Tetragonal LiNaAl2Se4 from first principles

This crystal was modelled from LiAgAl2Se4 (I-42m) by replacing Ag by Na.

How was it computed?
Structure relaxed by PBEsol in the program VASP. Relaxed separately: the hybrid HSE06 (VASP) and the machine-learned potential PET-MAD-S 1.6.

Computing times, on virtual CPUs of a shared Intel Xeon server
Method | k-points | One run
PBEsol (VASP) | 5×5×5 | not given
r2SCAN (GPAW) | 5×5×5 | 2.8 min on 2 CPUs
TASK (GPAW) | 5×5×5 | 2 min on 2 CPUs
HSE06 (VASP) | 3×3×3 | not given
PET-MAD-S 1.6 | n/a | under 1 s on 1 CPU
One run is the wall time to compute the 8-atom cell from scratch, at fixed geometry with those k-points, plus any analysis of its bands, orbitals and charges, which differs between methods. Semilocal runs correct the energies, forces and stresses of HSE06 (VASP) for a coarse k-mesh, and a single run's time leaves them out.

The HSE06 k-mesh is coarse, which can put its gap about 0.05 eV off.

Where are the atoms?
The crystal is tetragonal (I-42m). Its primitive cell in extended XYZ format, in Å:
8
Lattice="0 -5.5185 0 -5.5185 0 0 2.7593 -2.7593 -6.4665" pbc="T T T"
Li 0 0 0
Al 0 -2.759 -3.233
Al -2.759 -5.519 -3.233
Se -1.462 -4.056 -4.649
Se -1.297 -1.297 -1.818
Se 1.462 -6.981 -4.649
Se -4.221 -4.221 -1.818
Na -2.759 -2.759 0

Na has 4 Se at 2.75 Å; Li has 4 Se at 2.58 Å; Al has 4 Se at 2.41 Å.

What is known of its stability?
At 0 K, PBEsol finds no imaginary vibration at the zone centre.

What does the calculation predict?
Band gap (eV): PBEsol gives 1.76, HSE06 gives 2.85
Formation energy (eV/atom): PBEsol gives −0.975, HSE06 gives −1.161, PET-MAD-S 1.6 gives −1.198
Volume per atom (Å³): PBEsol gives 24.62, HSE06 gives 24.79, PET-MAD-S 1.6 gives 24.82
Mean static permittivity: PBEsol gives 7.4
Bulk modulus (GPa): PBEsol gives 40, PET-MAD-S 1.6 gives 39
Harmonic-mean electron mass (m_e): PBEsol gives 0.216, HSE06 gives 0.232

In PBEsol the gap is indirect; the valence edge is mainly Se p; the conduction edge is mainly Se s and Al s. TASK in the program GPAW disagrees on the band gap, giving 3.78 eV.